Computed properties of BiInGa2O6 (R3)

This crystal was derived from ScInGa2O6 (R3; itself made from In2O3 by substitution) by replacing Sc by Bi.

How was it computed?
The geometry is from PBE (VASP, 520 eV cutoff) under symmetry constraints. Single-point runs followed with the hybrid HSE06 (VASP) and r2SCAN (VASP). Values from the machine-learned potential SevenNet-l3i5 follow a separate relaxation.

Computing times, on virtual CPUs of a shared server
Method | k-points | One run
PBE (VASP) | 5×5×5 | 2.3 min on 1 CPU
r2SCAN (VASP) | 5×5×5 | 6 min on 1 CPU
HSE06 (VASP) | 3×3×3 | 5 min on 8 CPUs
SevenNet-l3i5 | n/a | 1 s on 1 CPU
One run is the wall time to compute the 10-atom cell from scratch, at fixed geometry with those k-points, plus any analysis of its bands, orbitals and charges, which differs between methods.

Spin-orbit coupling is left out of the properties listed below, though the crystal holds Bi. In PBE, the valence edge lies off the points of symmetry and was only roughly located, which at times puts the hole mass 10% or more off.

What does the calculation predict?
Property | Method and value
Band gap (eV) | PBE gives 1.88, HSE06 gives 3.09, r2SCAN gives 2.33
Formation energy (eV/atom) | PBE gives −1.532, SevenNet-l3i5 gives −1.542
Volume per atom (Å³) | PBE gives 12.43, SevenNet-l3i5 gives 12.35
Bulk modulus (GPa) | SevenNet-l3i5 gives 148
Harmonic-mean electron mass (m_e) | PBE gives 0.631, r2SCAN gives 0.620
Harmonic-mean hole mass (m_e) | PBE gives 2.18, r2SCAN gives 2.30

In PBE the gap is indirect; the valence edge is mainly O p.

What is known of its stability?
At 0 K, SevenNet-l3i5 finds no imaginary vibration in a supercell of 80 atoms.

Where are the atoms?
Trigonal, R3 (No. 146, hexagonal axes), with a = 5.412 Å, c = 14.694 Å
O 9b (0.2559, 0.3128, 0.2554), 9b (0.3688, 0.0198, 0.0753)
Bi 3a (0, 0, 0.8691)
Ga 3a (0, 0, 0.3484), 3a (0, 0, 0.6520)
In 3a (0, 0, 0.1381)

In has 6 O at 2.15 to 2.33 Å; Ga has 6 O at 1.98 to 2.12 Å; Bi has 6 O at 2.31 to 2.50 Å.